Magnetic moments of Rb2VI6O18 (P-1)

The starting structure is that of Cs2TiI6O18 (R-3), with Ti replaced by V, and Cs replaced by Rb.

VASP relaxed the atoms and the lattice in PBE+U, with PBE PAW potentials (O, V_pv, Rb_sv, I), a 520 eV cutoff, Gaussian smearing of 0.05 eV, U = 3.25 eV on V d and 3×3×3 k-points along the computed cell's own vectors. r2SCAN was run once at that geometry, with no U, from the same starting spins. The spins are collinear and spin–orbit coupling is left out, so no moment has an orbital part. An atom's moment is the part within a sphere round it, so the atoms' moments needn't add up to the cell's. In a test, such moments on V to Ni lay typically 0.2 to 0.4 μB from measured ordered moments.

Computing times, on virtual CPUs of a shared Intel Xeon server
Method | k-points | Work | Runs | Total CPU time
PBE+U (VASP) | 3×3×3 | 1 cell of 27 atoms, relaxed | 16 | 8.1 h
r2SCAN (VASP) | 3×3×3 | 1 cell of 27 atoms, fixed geometry | 1 | 77 min
A total includes any relaxation, mostly from another method's geometry, and further runs for band edges, spin states, other properties or references, whose cells and meshes can differ.

The PBE+U formation energy is against the pure elements, each relaxed by the same method but with no U on V. It includes the fitted corrections of Wang et al. (2021) that the Materials Project uses: −0.687 eV for each O and −1.700 eV for each V. In a test on known compounds, such values lay typically 0.05 eV per atom from measured enthalpies, and over 0.18 in one case of ten. It doesn't show whether the crystal is stable against other compounds.

The crystal is triclinic, P-1 (No. 2), with a = 7.735 Å, b = 7.830 Å, c = 7.831 Å, α = 97.2°, β = 97.5°, γ = 96.5°. These and the sites are of the conventional cell, and the computed one has 27 atoms.

Element | Site | Position | Spin moment in PBE+U (μB) | Spin moment in r2SCAN (μB)
O | 2i | 0.3125, 0.5526, 0.3424 | −0.03 | −0.04
O | 2i | 0.5481, 0.3299, 0.3083 | −0.01 | −0.01
O | 2i | 0.3289, 0.3055, 0.5494 | 0.01 | 0.01
O | 2i | 0.7127, 0.0956, 0.6088 | 0.00 | 0.00
O | 2i | 0.0927, 0.6087, 0.7071 | 0.00 | 0.00
O | 2i | 0.6088, 0.7097, 0.0957 | 0.00 | 0.00
O | 2i | 0.0960, 0.6830, 0.1006 | 0.00 | 0.00
O | 2i | 0.6929, 0.0992, 0.0979 | 0.00 | 0.00
O | 2i | 0.0934, 0.0986, 0.6877 | 0.00 | 0.00
V | 1h | 1/2, 1/2, 1/2 | 1.01 | 0.99
Rb | 2i | 0.1727, 0.1713, 0.1702 | 0.00 | 0.00
I | 2i | 0.1326, 0.7048, 0.3364 | 0.00 | 0.00
I | 2i | 0.7025, 0.3343, 0.1401 | 0.01 | 0.01
I | 2i | 0.3333, 0.1391, 0.7017 | 0.00 | 0.00

Property | Method and value
Net spin moment of the 27-atom cell | PBE+U gives 1.00 μB, r2SCAN gives 1.00 μB
Formation energy | PBE+U gives −1.215 eV/atom
Volume | PBE+U gives 17.13 Å³ per atom

In PBE+U the state given has parallel spins, and a gap at the computed k-points. Its spins started with sizes of 3 μB on V. The crystal was relaxed from a start with parallel spins. No other order was tried, so the true one is left open. While the symmetry was kept, the lowest of these states had partly filled d levels and no gap. So it was relaxed again with no symmetry, which lets the d orbitals fill otherwise. That lowered it by 17 meV per atom, and gave the structure and values here. The orders weren't compared again. Any distortions of under 0.02 Å were then averaged out. The crystal started in the space group R-3 and ended in P-1. That change may belong to this one state at 0 K, and need not be seen in a sample.